Relaxed structures: Ge2N2O

In Ge2N2O, every N atom was replaced by As or Sb. Each began in the structure of Ge2N2O, and the atoms and the lattice relaxed within its symmetry.

Ge2N2O (Cmc21), relaxed in optB86b-vdW (VASP):
{"group": "Cmc2_1", "cell": {"a": 9.341, "b": 5.76, "c": 5.136}, "sites": [["Ge", "8b", 0.1736, 0.1571, 0.4969], ["N", "8b", 0.2031, 0.1305, 0.8489], ["O", "4a", 0, 0.2547, 0.4074]]}

Ge2N2O (Cmc21), relaxed in vdW-DF3-opt2 (Quantum ESPRESSO):
{"group": "Cmc2_1", "cell": {"a": 9.335, "b": 5.764, "c": 5.14}, "sites": [["Ge", "8b", 0.1735, 0.1573, 0.4972], ["N", "8b", 0.2027, 0.1306, 0.8493], ["O", "4a", 0, 0.2559, 0.406]]}

Ge2N2O (Cmc21), relaxed in r2SCAN+D3(BJ) (our DFT code):
{"group": "Cmc2_1", "cell": {"a": 9.291, "b": 5.742, "c": 5.107}, "sites": [["Ge", "8b", 0.1744, 0.1556, 0.4965], ["N", "8b", 0.2059, 0.1293, 0.8469], ["O", "4a", 0, 0.2467, 0.4122]]}

Ge2N2O (Cmc21), relaxed in r2SCAN0+SOC (our DFT code):
{"group": "Cmc2_1", "cell": {"a": 9.296, "b": 5.754, "c": 5.099}, "sites": [["Ge", "8b", 0.1758, 0.1533, 0.4959], ["N", "8b", 0.2109, 0.1271, 0.8437], ["O", "4a", 0, 0.2329, 0.4197]]}

Ge2As2O (Cmc21), relaxed in HSE06 (our DFT code):
{"group": "Cmc2_1", "cell": {"a": 10.673, "b": 6.584, "c": 6.259}, "sites": [["As", "8b", 0.149, 0.1997, 0.8714], ["Ge", "8b", 0.1505, 0.1584, 0.4803], ["O", "4a", 0, 0.252, 0.3955]]}

Ge2As2O (Cmc21), relaxed in r2SCAN (our DFT code):
{"group": "Cmc2_1", "cell": {"a": 10.694, "b": 6.496, "c": 6.239}, "sites": [["As", "8b", 0.1479, 0.2049, 0.8728], ["Ge", "8b", 0.1495, 0.1588, 0.4807], ["O", "4a", 0, 0.2562, 0.392]]}

Ge2As2O (Cmc21), relaxed in optB86b-vdW (VASP):
{"group": "Cmc2_1", "cell": {"a": 10.761, "b": 6.318, "c": 6.189}, "sites": [["As", "8b", 0.1413, 0.2197, 0.8792], ["Ge", "8b", 0.1471, 0.1615, 0.4804], ["O", "4a", 0, 0.2702, 0.3799]]}

Ge2As2O (Cmc21), relaxed in vdW-DF3-opt2 (Quantum ESPRESSO):
{"group": "Cmc2_1", "cell": {"a": 10.752, "b": 6.317, "c": 6.196}, "sites": [["As", "8b", 0.141, 0.2189, 0.8791], ["Ge", "8b", 0.1472, 0.1625, 0.4805], ["O", "4a", 0, 0.2722, 0.3798]]}

Ge2As2O (Cmc21), relaxed in r2SCAN+D3(BJ) (our DFT code):
{"group": "Cmc2_1", "cell": {"a": 10.674, "b": 6.339, "c": 6.167}, "sites": [["As", "8b", 0.1458, 0.2115, 0.8754], ["Ge", "8b", 0.1483, 0.1613, 0.4805], ["O", "4a", 0, 0.264, 0.3872]]}

Ge2As2O (Cmc21), relaxed in r2SCAN0+SOC (our DFT code):
{"group": "Cmc2_1", "cell": {"a": 10.654, "b": 6.477, "c": 6.201}, "sites": [["As", "8b", 0.1501, 0.2018, 0.8716], ["Ge", "8b", 0.1499, 0.1593, 0.4803], ["O", "4a", 0, 0.252, 0.3952]]}

Ge2As2O (Cmc21), relaxed in LDA (CP2K):
{"group": "Cmc2_1", "cell": {"a": 10.533, "b": 6.23, "c": 6.069}, "sites": [["As", "8b", 0.1415, 0.2157, 0.879], ["Ge", "8b", 0.1477, 0.1632, 0.4797], ["O", "4a", 0, 0.2699, 0.3815]]}

Ge2Sb2O (Cmc21), relaxed in HSE06 (our DFT code):
{"group": "Cmc2_1", "cell": {"a": 11.392, "b": 6.898, "c": 6.668}, "sites": [["Ge", "8b", 0.1403, 0.1575, 0.4778], ["O", "4a", 0, 0.2483, 0.3928], ["Sb", "8b", 0.1461, 0.2178, 0.8753]]}

Ge2Sb2O (Cmc21), relaxed in PBEsol (our DFT code):
{"group": "Cmc2_1", "cell": {"a": 11.433, "b": 6.415, "c": 6.434}, "sites": [["Ge", "8b", 0.1363, 0.1671, 0.0239], ["O", "4a", 0, 0.2751, 0.128], ["Sb", "8b", 0.1351, 0.2424, 0.6127]]}

Ge2Sb2O (Cmc21), relaxed in r2SCAN (our DFT code):
{"group": "Cmc2_1", "cell": {"a": 11.425, "b": 6.788, "c": 6.644}, "sites": [["Ge", "8b", 0.1392, 0.1577, 0.4781], ["O", "4a", 0, 0.2522, 0.3885], ["Sb", "8b", 0.1441, 0.2253, 0.8771]]}

Ge2Sb2O (Cmc21), relaxed in optB86b-vdW (VASP) (doubtful: it relaxed to a cell whose proportions differ from the given one's by over 8%):
{"group": "Cmc2_1", "cell": {"a": 11.571, "b": 6.407, "c": 6.453}, "sites": [["Ge", "8b", 0.1358, 0.1648, 0.0236], ["O", "4a", 0, 0.2715, 0.1311], ["Sb", "8b", 0.1339, 0.2499, 0.6113]]}

Ge2Sb2O (Cmc21), relaxed in vdW-DF3-opt2 (Quantum ESPRESSO) (doubtful: it relaxed to a cell whose proportions differ from the given one's by over 8%):
{"group": "Cmc2_1", "cell": {"a": 11.549, "b": 6.435, "c": 6.474}, "sites": [["Ge", "8b", 0.136, 0.1644, 0.0231], ["O", "4a", 0, 0.2715, 0.1299], ["Sb", "8b", 0.1339, 0.2474, 0.6124]]}

Ge2Sb2O (Cmc21), relaxed in r2SCAN+D3(BJ) (our DFT code):
{"group": "Cmc2_1", "cell": {"a": 11.41, "b": 6.582, "c": 6.531}, "sites": [["Ge", "8b", 0.138, 0.1602, 0.5222], ["O", "4a", 0, 0.2591, 0.6184], ["Sb", "8b", 0.1417, 0.2352, 0.1191]]}

Ge2Sb2O (Cmc21), relaxed in LDA (CP2K) (doubtful: it relaxed to a cell whose proportions differ from the given one's by over 8%):
{"group": "Cmc2_1", "cell": {"a": 11.358, "b": 6.316, "c": 6.365}, "sites": [["Ge", "8b", 0.1361, 0.1683, 0.0241], ["O", "4a", 0, 0.2738, 0.1272], ["Sb", "8b", 0.1355, 0.2438, 0.6128]]}
